Magnetic moments of BaFe9As2P3 (P63/mmc)

The starting structure is that of BaNi9P5 (P63/mmc), with Ni replaced by Fe, and the P on one of its sites replaced by As.

Method
VASP relaxed the atoms and the lattice in PBE, with PBE PAW potentials (P, Fe_pv, As, Ba_sv_GW), a 520 eV cutoff, Gaussian smearing of 0.1 eV and 5×5×3 k-points along the computed cell's own vectors. The spins are collinear and spin–orbit coupling is left out, so no moment has an orbital part. An atom's moment is the part within a sphere round it, so the atoms' moments needn't add up to the cell's. In a test, such moments on V to Ni lay typically 0.2 to 0.4 μB from measured ordered moments.

Computing times, on virtual CPUs of a shared Intel Xeon server
Method | k-points | Work | Runs | Total CPU time
PBE (VASP) | 5×5×3 | 1 cell of 30 atoms, relaxed | 3 | 3.8 h
A total includes any relaxation, mostly from another method's geometry, and further runs for band edges, spin states, other properties or references, whose cells and meshes can differ.

The PBE formation energy is against the pure elements, each relaxed by the same method, and has no fitted corrections. In a test on known compounds, such values lay typically 0.05 eV per atom from measured enthalpies, and over 0.18 in one case of ten. It doesn't show whether the crystal is stable against other compounds.

Structure
The crystal is hexagonal, P63/mmc (No. 194), with a = 6.818 Å, c = 10.401 Å. These and the sites are of the conventional cell, and the computed one has 30 atoms.

Element | Site | Position | Spin moment in PBE (μB)
P | 6h | 0.3240, 0.1620, 1/4 | −0.06
Fe | 12k | 0.5407, 0.0815, 0.1174 | 1.65
Fe | 6h | 0.2017, 0.4034, 1/4 | 0.69
As | 4f | 1/3, 2/3, 0.0687 | −0.06
Ba | 2a | 0, 0, 0 | −0.02

Results
Net spin moment of the 30-atom cell: PBE gives 22.89 μB
Formation energy: PBE gives −0.417 eV/atom
Volume: PBE gives 13.96 Å³ per atom

In PBE the state given has parallel spins, and no gap or one of under 0.1 eV. Its spins started with sizes of 3 μB on Fe. The crystal was relaxed from a start with parallel spins. No other order was tried, so the true one is left open. The relaxation kept the symmetry of the atoms and their starting spins. Any distortions of under 0.02 Å were then averaged out.